Relaxed structures: HgSe

In HgSe, one Hg atom in 12 was replaced by Ni, Ge or Mo. All runs used one cell of 24 atoms, in which the atoms and the lattice relaxed.

HgSe (P3221), relaxed in r2SCAN+rVV10:
{"group": "P3_221", "cell": {"a": 4.301, "c": 9.808}, "sites": [["Hg", "3a", 0, 0.6986, "1/3"], ["Se", "3b", 0, 0.5129, "5/6"]]}

Ni substituting for Hg in HgSe (P3221), 1 in 12, relaxed in r2SCAN+rVV10:
24
Lattice="8.5526 0 0 -4.2763 7.1891 -0.0925 0 -0.1206 9.7996" pbc="T T T"
Hg 1.342 2.441 0.017
Se 4.1 3.557 1.454
Se 2.104 -0.02 1.633
Se 6.42 -0.02 1.633
Se -0.176 3.592 1.72
Hg 5.618 4.707 3.157
Hg -0.52 0.934 3.347
Hg 3.675 1.097 3.265
Hg 1.494 4.632 3.264
Se 5.42 1.865 4.913
Se 3.222 5.423 4.884
Se 1.213 1.666 5.037
Se -1.429 5.622 5.015
Hg -0.767 3.554 6.43
Ni 1.695 -0.08 6.533
Hg 5.598 -0.08 6.533
Hg 3.51 3.474 6.544
Se -3.064 5.363 7.937
Se 2.847 1.407 7.958
Se 7.498 1.605 8.09
Se 1.144 5.163 8.061
Hg 3.757 6.094 9.627
Hg 5.77 2.396 9.71
Hg -0.602 5.932 9.709

Ni substituting for Hg in HgSe (P3221), 1 in 12, relaxed in rVV10:
24
Lattice="8.6954 0 0 -4.3477 7.3406 -0.0838 0 -0.1088 9.9879" pbc="T T T"
Hg 1.382 2.484 0.026
Se 4.146 3.632 1.483
Se 2.11 -0.018 1.665
Se 6.482 -0.018 1.665
Se -0.201 3.673 1.762
Hg 5.729 4.82 3.22
Hg 3.73 1.143 3.322
Hg 1.51 4.761 3.328
Hg -0.556 0.996 3.406
Se 5.533 1.932 5.003
Se 3.295 5.568 4.971
Se 1.239 1.712 5.142
Se -1.435 5.781 5.14
Hg -0.767 3.636 6.569
Ni 1.703 -0.073 6.659
Hg 5.722 -0.073 6.659
Hg 3.581 3.559 6.665
Se 2.913 1.415 8.093
Se -3.108 5.483 8.092
Se 1.185 5.264 8.23
Se 7.643 1.628 8.262
Hg 3.792 6.199 9.828
Hg 5.857 2.435 9.906
Hg -0.617 6.053 9.911

Ge substituting for Hg in HgSe (P3221), 1 in 12, relaxed in r2SCAN+rVV10:
24
Lattice="8.7485 0 0 -4.3742 7.135 -0.2751 0 -0.3644 9.8993" pbc="T T T"
Hg 3.751 6.024 -0.232
Se -0.077 3.592 1.458
Se 2.123 -0.061 1.65
Se 6.512 -0.061 1.65
Se 4.298 3.422 1.567
Hg 1.611 4.462 3.131
Hg 5.812 4.64 3.188
Hg -0.623 0.99 3.256
Hg 3.745 1.003 3.265
Se 1.13 1.88 4.792
Se 3.293 5.303 4.821
Se 5.486 1.699 4.951
Se -1.315 5.44 4.974
Hg -0.658 3.319 6.434
Hg 3.717 3.33 6.49
Ge 1.296 -0.243 6.6
Hg 5.751 -0.243 6.6
Se 3.059 1.209 7.95
Se 1.112 4.95 7.973
Se 7.667 1.346 8.103
Se 5.505 4.769 8.132
Hg 1.437 2.009 9.736
Hg -0.629 5.646 9.659
Hg 5.985 2.187 9.793

Ge substituting for Hg in HgSe (P3221), 1 in 12, relaxed in rVV10:
24
Lattice="8.8618 0 0 -4.4309 7.3174 -0.2439 0 -0.3236 10.077" pbc="T T T"
Hg 3.786 6.154 -0.201
Se -0.107 3.69 1.505
Se 4.324 3.52 1.61
Se 2.119 -0.054 1.68
Se 6.569 -0.054 1.68
Hg 1.612 4.63 3.207
Hg 5.896 4.781 3.247
Hg -0.645 1.055 3.316
Hg 3.776 1.064 3.326
Se 1.158 1.963 4.886
Se 3.359 5.478 4.929
Se 5.577 1.78 5.038
Se -1.28 5.606 5.06
Hg -0.692 3.44 6.572
Hg 3.739 3.446 6.621
Ge 1.35 -0.216 6.718
Hg 5.828 -0.216 6.718
Se 3.151 1.28 8.132
Se 1.146 5.105 8.154
Se 7.79 1.408 8.263
Se 5.588 4.923 8.306
Hg 1.465 2.105 9.945
Hg -0.655 5.822 9.866
Hg 6.043 2.256 9.985

Mo substituting for Hg in HgSe (P3221), 1 in 12, spin-polarized, relaxed in r2SCAN+rVV10:
24
Lattice="8.6539 0 0 -4.327 7.1393 -0.372 0 -0.4928 9.9081" pbc="T T T"
Hg 6.123 2.269 -0.106
Hg 1.468 2.405 -0.086
Se 4.309 3.342 1.351
Se -0.018 3.633 1.579
Se 2.044 -0.082 1.651
Se 6.48 -0.082 1.651
Hg -2.859 4.57 3.017
Hg 1.796 4.706 3.036
Hg -0.604 1.077 3.247
Hg 3.669 0.919 3.3
Se 5.463 1.61 4.92
Se -1.503 5.59 4.923
Se 1.1 1.691 4.961
Se 3.435 5.204 4.96
Hg -0.725 3.413 6.226
Mo 0.95 -0.329 6.605
Hg 5.633 -0.329 6.605
Hg 3.602 3.069 6.613
Se 2.824 0.892 7.916
Se -0.892 1.278 7.879
Se 5.427 4.791 7.878
Se 1.136 4.872 7.919
Hg -0.658 5.563 9.539
Hg 3.723 5.405 9.592

Mo substituting for Hg in HgSe (P3221), 1 in 12, spin-polarized, relaxed in rVV10:
24
Lattice="8.766 0 0 -4.383 7.3086 -0.359 0 -0.4769 10.0915" pbc="T T T"
Hg 3.764 5.983 -0.279
Hg 1.506 2.45 -0.029
Se 4.324 3.394 1.342
Se 2.05 -0.079 1.682
Se 6.542 -0.079 1.682
Se -0.059 3.756 1.662
Hg -2.877 4.7 3.034
Hg 1.758 4.891 3.164
Hg -0.619 1.166 3.284
Hg 3.729 0.974 3.351
Se 5.566 1.682 5.022
Se 3.548 5.33 5.048
Se -1.536 5.802 5.041
Se 1.125 1.726 5.074
Hg -0.745 3.534 6.332
Mo 0.952 -0.318 6.728
Hg 5.742 -0.318 6.728
Hg 3.638 3.139 6.764
Se -0.835 1.343 8.048
Se 5.508 4.947 8.022
Se 2.847 0.871 8.055
Se 1.183 4.991 8.075
Hg -0.654 5.699 9.745
Hg 6.141 1.782 9.933
